Relaxed structures: PtNi3Ge4

In PtNi3Ge4, a fraction x of the Ni atoms was replaced by Co. Every composition used one cell of 8 atoms with 3 of these sites, and the atoms and the lattice relaxed.

PtCoNi2Ge4 (Pm), relaxed in PBEsol (VASP):
{"group": "Pm", "cell": {"a": 5.352, "b": 3.49, "c": 5.895, "beta": 90.34}, "sites": [["Co", "1a", 0.5096, 0, 0.3058], ["Ge", "1a", 0.2027, 0, 0.572], ["Ge", "1a", 0.6706, 0, 0.924], ["Ge", "1b", 0.3166, 0.5, 0.1068], ["Ge", "1b", 0.8001, 0.5, 0.4009], ["Ni", "1a", 0.0044, 0, 0.1943], ["Ni", "1b", 0.4983, 0.5, 0.6864], ["Pt", "1b", 0.9977, 0.5, 0.8099]]}

PtCo3Ge4 (Pm), relaxed in r2SCAN (VASP):
{"group": "Pm", "cell": {"a": 5.341, "b": 3.37, "c": 6.11, "beta": 90.41}, "sites": [["Co", "1a", 0.0015, 0, 0.2065], ["Co", "1a", 0.5069, 0, 0.2949], ["Co", "1b", 0.4999, 0.5, 0.6992], ["Ge", "1a", 0.2084, 0, 0.5606], ["Ge", "1a", 0.6732, 0, 0.9337], ["Ge", "1b", 0.312, 0.5, 0.0914], ["Ge", "1b", 0.7999, 0.5, 0.4132], ["Pt", "1b", 0.9982, 0.5, 0.8006]]}
